Relaxed structures: CuGeSiP3

Biaxial strain was applied to CuGeSiP3 in the (100) plane. Positive strain is tensile. Indices refer to the conventional cell of the ordered crystal (Cm). The atoms and the rest of the lattice relaxed, so that the only stress is the imposed one.

CuGeSiP3 (Cm), relaxed in r2SCAN (VASP):
{"group": "Cm", "cell": {"a": 6.501, "b": 11.21, "c": 6.459, "beta": 109.64}, "sites": [["Cu", "4b", 0.1592, 0.1664, 0.0138], ["Ge", "4b", 0.1592, 0.331, 0.4835], ["P", "2a", 0.0295, 0.5, 0.6444], ["P", "2a", 0.0318, 0, 0.1233], ["P", "4b", 0.0226, 0.3326, 0.1103], ["P", "4b", 0.0459, 0.1635, 0.6472], ["Si", "2a", 0.1424, 0, 0.4867], ["Si", "2a", 0.1672, 0.5, 0.0368]]}

CuGeSiP3 (Cm), relaxed in PBEsol (VASP):
{"group": "Cm", "cell": {"a": 6.491, "b": 11.191, "c": 6.445, "beta": 109.68}, "sites": [["Cu", "4b", 0.1596, 0.1664, 0.0154], ["Ge", "4b", 0.1595, 0.3313, 0.4837], ["P", "2a", 0.0291, 0.5, 0.6445], ["P", "2a", 0.0328, 0, 0.1207], ["P", "4b", 0.0209, 0.3316, 0.108], ["P", "4b", 0.0468, 0.1635, 0.6491], ["Si", "2a", 0.1419, 0, 0.4867], ["Si", "2a", 0.1674, 0.5, 0.0366]]}

CuGeSiP3 (Cm), -0.75% biaxial strain in the (100) plane, relaxed in r2SCAN (VASP):
{"group": "Cm", "cell": {"a": 6.522, "b": 11.126, "c": 6.411, "beta": 109.44}, "sites": [["Cu", "4b", 0.161, 0.1663, 0.0147], ["Ge", "4b", 0.1601, 0.3311, 0.484], ["P", "2a", 0.0283, 0.5, 0.6439], ["P", "2a", 0.0299, 0, 0.1222], ["P", "4b", 0.0218, 0.3324, 0.11], ["P", "4b", 0.0453, 0.1636, 0.6474], ["Si", "2a", 0.1424, 0, 0.4865], ["Si", "2a", 0.1674, 0.5, 0.0361]]}

CuGeSiP3 (Cm), -0.75% biaxial strain in the (100) plane, relaxed in PBEsol (VASP):
{"group": "Cm", "cell": {"a": 6.521, "b": 11.106, "c": 6.397, "beta": 109.48}, "sites": [["Cu", "4b", 0.1618, 0.1663, 0.0166], ["Ge", "4b", 0.1607, 0.3313, 0.4843], ["P", "2a", 0.0275, 0.5, 0.6439], ["P", "2a", 0.0305, 0, 0.1194], ["P", "4b", 0.02, 0.3314, 0.1076], ["P", "4b", 0.046, 0.1638, 0.6492], ["Si", "2a", 0.142, 0, 0.4864], ["Si", "2a", 0.1674, 0.5, 0.036]]}

CuGeSiP3 (Cm), -1.5% biaxial strain in the (100) plane, relaxed in r2SCAN (VASP):
{"group": "Cm", "cell": {"a": 6.545, "b": 11.041, "c": 6.363, "beta": 109.24}, "sites": [["Cu", "4b", 0.1637, 0.1661, 0.0158], ["Ge", "4b", 0.1606, 0.3312, 0.4847], ["P", "2a", 0.0267, 0.5, 0.6433], ["P", "2a", 0.0282, 0, 0.1209], ["P", "4b", 0.0215, 0.3321, 0.1096], ["P", "4b", 0.0443, 0.1638, 0.6475], ["Si", "2a", 0.1419, 0, 0.4862], ["Si", "2a", 0.1676, 0.5, 0.0353]]}

CuGeSiP3 (Cm), -1.5% biaxial strain in the (100) plane, relaxed in PBEsol (VASP):
{"group": "Cm", "cell": {"a": 6.549, "b": 11.022, "c": 6.348, "beta": 109.26}, "sites": [["Cu", "4b", 0.1643, 0.1661, 0.0178], ["Ge", "4b", 0.1618, 0.3314, 0.4849], ["P", "2a", 0.0258, 0.5, 0.643], ["P", "2a", 0.0283, 0, 0.118], ["P", "4b", 0.0194, 0.3312, 0.1074], ["P", "4b", 0.0451, 0.1639, 0.6493], ["Si", "2a", 0.1419, 0, 0.486], ["Si", "2a", 0.1675, 0.5, 0.0351]]}

CuGeSiP3 (Cm), -2.25% biaxial strain in the (100) plane, relaxed in r2SCAN (VASP):
{"group": "Cm", "cell": {"a": 6.568, "b": 10.957, "c": 6.314, "beta": 109.05}, "sites": [["Cu", "4b", 0.1662, 0.1658, 0.0171], ["Ge", "4b", 0.1615, 0.3312, 0.4855], ["P", "2a", 0.025, 0.5, 0.6423], ["P", "2a", 0.026, 0, 0.1195], ["P", "4b", 0.0212, 0.3318, 0.1093], ["P", "4b", 0.0435, 0.1639, 0.6477], ["Si", "2a", 0.1415, 0, 0.4858], ["Si", "2a", 0.1674, 0.5, 0.0342]]}

CuGeSiP3 (Cm), -2.25% biaxial strain in the (100) plane, relaxed in PBEsol (VASP):
{"group": "Cm", "cell": {"a": 6.577, "b": 10.938, "c": 6.3, "beta": 109.06}, "sites": [["Cu", "4b", 0.1674, 0.1656, 0.0192], ["Ge", "4b", 0.1625, 0.3315, 0.4858], ["P", "2a", 0.0235, 0.5, 0.6419], ["P", "2a", 0.0258, 0, 0.1164], ["P", "4b", 0.0194, 0.3308, 0.1071], ["P", "4b", 0.044, 0.1641, 0.6494], ["Si", "2a", 0.1412, 0, 0.4855], ["Si", "2a", 0.1674, 0.5, 0.0339]]}

CuGeSiP3 (Cm), -2.25% biaxial strain in the (100) plane, other dimensions held, relaxed in r2SCAN (VASP):
{"group": "Cm", "cell": {"a": 6.484, "b": 10.957, "c": 6.314, "beta": 109.23}, "sites": [["Cu", "4b", 0.1631, 0.1663, 0.0158], ["Ge", "4b", 0.1609, 0.3312, 0.4848], ["P", "2a", 0.027, 0.5, 0.6436], ["P", "2a", 0.0285, 0, 0.1203], ["P", "4b", 0.0209, 0.3321, 0.1094], ["P", "4b", 0.0446, 0.1638, 0.6478], ["Si", "2a", 0.1425, 0, 0.4862], ["Si", "2a", 0.1677, 0.5, 0.0353]]}

CuGeSiP3 (Cm), -2.25% biaxial strain in the (100) plane, other dimensions held, relaxed in PBEsol (VASP):
{"group": "Cm", "cell": {"a": 6.475, "b": 10.938, "c": 6.3, "beta": 109.27}, "sites": [["Cu", "4b", 0.1636, 0.1662, 0.0176], ["Ge", "4b", 0.1617, 0.3316, 0.485], ["P", "2a", 0.0261, 0.5, 0.6435], ["P", "2a", 0.0288, 0, 0.1176], ["P", "4b", 0.0192, 0.3311, 0.1072], ["P", "4b", 0.0454, 0.164, 0.6494], ["Si", "2a", 0.1422, 0, 0.4858], ["Si", "2a", 0.1676, 0.5, 0.0354]]}
